Relaxed structures: In4Se3S

The S and Se atoms of In4Se3S were arranged in different patterns on the sites that they share. All patterns used one cell of 16 atoms with 8 of these sites, and the atoms and the lattice relaxed.

In4Se3S (P3m1), relaxed in rev-vdW-DF2 (VASP):
{"group": "P3m1", "cell": {"a": 4.013, "c": 16.756}, "sites": [["In", "1b", "1/3", "2/3", 0.1713], ["In", "1b", "1/3", "2/3", 0.339], ["In", "1c", "2/3", "1/3", 0.6639], ["In", "1c", "2/3", "1/3", 0.8312], ["S", "1c", "2/3", "1/3", 0.406], ["Se", "1b", "1/3", "2/3", 0.5859], ["Se", "1b", "1/3", "2/3", 0.9096], ["Se", "1c", "2/3", "1/3", 0.0931]]}

In4Se3S (P-6m2), relaxed in r2SCAN+D3(BJ) (VASP):
{"group": "P-6m2", "cell": {"a": 3.984, "c": 33.58}, "sites": [["In", "2g", 0, 0, 0.0415], ["In", "2g", 0, 0, 0.4585], ["In", "2h", "1/3", "2/3", 0.2045], ["In", "2h", "1/3", "2/3", 0.2876], ["S", "2g", 0, 0, 0.1718], ["Se", "2g", 0, 0, 0.3259], ["Se", "2h", "1/3", "2/3", 0.0797], ["Se", "2h", "1/3", "2/3", 0.4202]]}

In4Se3S (P-6m2), relaxed in rev-vdW-DF2 (VASP):
{"group": "P-6m2", "cell": {"a": 4.013, "c": 33.518}, "sites": [["In", "2g", 0, 0, 0.0418], ["In", "2g", 0, 0, 0.4582], ["In", "2h", "1/3", "2/3", 0.2042], ["In", "2h", "1/3", "2/3", 0.288], ["S", "2g", 0, 0, 0.1708], ["Se", "2g", 0, 0, 0.3272], ["Se", "2h", "1/3", "2/3", 0.0809], ["Se", "2h", "1/3", "2/3", 0.419]]}

In4Se3S (P-3m1), P-3m1 order with 17% unlike pairs, relaxed in r2SCAN+D3(BJ) (VASP):
{"group": "P-3m1", "cell": {"a": 3.984, "c": 33.58}, "sites": [["In", "2d", "1/3", "2/3", 0.0855], ["In", "2d", "1/3", "2/3", 0.1684], ["In", "2d", "1/3", "2/3", 0.5854], ["In", "2d", "1/3", "2/3", 0.6685], ["S", "2d", "1/3", "2/3", 0.2987], ["Se", "2d", "1/3", "2/3", 0.4528], ["Se", "2d", "1/3", "2/3", 0.7933], ["Se", "2d", "1/3", "2/3", 0.9528]]}

In4Se3S (P-3m1), P-3m1 order with 17% unlike pairs, relaxed in rev-vdW-DF2 (VASP):
{"group": "P-3m1", "cell": {"a": 4.013, "c": 33.511}, "sites": [["In", "2d", "1/3", "2/3", 0.0851], ["In", "2d", "1/3", "2/3", 0.1687], ["In", "2d", "1/3", "2/3", 0.585], ["In", "2d", "1/3", "2/3", 0.6688], ["S", "2d", "1/3", "2/3", 0.2978], ["Se", "2d", "1/3", "2/3", 0.4542], ["Se", "2d", "1/3", "2/3", 0.7922], ["Se", "2d", "1/3", "2/3", 0.9541]]}

In4Se3S (P-3m1), P-3m1 order with 0% unlike pairs, relaxed in r2SCAN+D3(BJ) (VASP):
{"group": "P-3m1", "cell": {"a": 3.985, "c": 33.552}, "sites": [["In", "2d", "1/3", "2/3", 0.3315], ["In", "2d", "1/3", "2/3", 0.4145], ["In", "2d", "1/3", "2/3", 0.8396], ["In", "2d", "1/3", "2/3", 0.9228], ["S", "2d", "1/3", "2/3", 0.0445], ["Se", "2d", "1/3", "2/3", 0.1987], ["Se", "2d", "1/3", "2/3", 0.5472], ["Se", "2d", "1/3", "2/3", 0.7069]]}

In4Se3S (P-3m1), P-3m1 order with 0% unlike pairs, relaxed in rev-vdW-DF2 (VASP):
{"group": "P-3m1", "cell": {"a": 4.014, "c": 33.481}, "sites": [["In", "2d", "1/3", "2/3", 0.3312], ["In", "2d", "1/3", "2/3", 0.4149], ["In", "2d", "1/3", "2/3", 0.8392], ["In", "2d", "1/3", "2/3", 0.9231], ["S", "2d", "1/3", "2/3", 0.0436], ["Se", "2d", "1/3", "2/3", 0.2], ["Se", "2d", "1/3", "2/3", 0.5459], ["Se", "2d", "1/3", "2/3", 0.708]]}
